Orthorhombic TiMoN2 from first principles

The starting structure is a calculated one from the Alexandria database (agm005784450).

r2SCAN: meta-GGA DFT (our DFT code), gave the structure
PBEsol: plane-wave DFT (our DFT code), relaxed for itself
PET-OMat-S: machine-learned potential, relaxed for itself

Computing times, on virtual CPUs of a shared Intel Xeon server
Method | k-points | One run
r2SCAN (our DFT code) | 13×7×8 | 74 s on 1 CPU
PBEsol (our DFT code) | 13×7×8 | 59 s on 1 CPU
OFR2 (VASP) | 13×7×8 | not given
r2SCAN+rVV10 (VASP) | 13×7×8 | not given
HSE06 (our DFT code) | 11×6×7 | 55 s on 4 CPUs
PET-OMat-S | n/a | under 1 s on 1 CPU
One run is the wall time to compute the 8-atom cell from scratch, at fixed geometry with those k-points, plus any analysis of its bands, orbitals and charges, which differs between methods.

The resistivity is only the part that phonons cause in a perfect, ordered crystal, by the Boltzmann equation with harmonic phonons and no thermal expansion. In tests, half of 74 compounds measured 1.1 to 2 times r2SCAN's value, or 1.2 to 2.1 times PBEsol's, in part from their defects. A quarter measured more, carbides often several times as much, and a few about a third less than was computed. The mean over directions is the inverse of the mean conductivity, and is near a polycrystal's value.

The crystal is orthorhombic (Pmmn). Its primitive cell in extended XYZ format, in Å:
8
Lattice="2.8763 0 0 0 5.399 0 0 0 4.9751" pbc="T T T"
N 1.438 4.048 3.73
N 0 4.05 1.245
N 1.438 1.351 3.73
N 0 1.349 1.245
Ti 1.438 2.7 0.398
Ti 0 0 4.577
Mo 1.438 0 2.05
Mo 0 2.7 2.926

Method | Formation energy (eV/atom) | Volume per atom (Å³) | Resistivity from phonons at 300 K (mean over directions), in μΩ cm | Bulk modulus (GPa)
r2SCAN | −1.198 | 9.66 | 26.5 | n/a
PBEsol | −1.227 | 9.47 | 21.9 | 337
PET-OMat-S | −1.056 | 9.76 | n/a | 302

It has no band gap in r2SCAN, and the states at the Fermi level are mainly Mo d and Ti d. It has none in HSE06 either.

At 0 K, r2SCAN finds no imaginary vibration in a supercell of 160 atoms.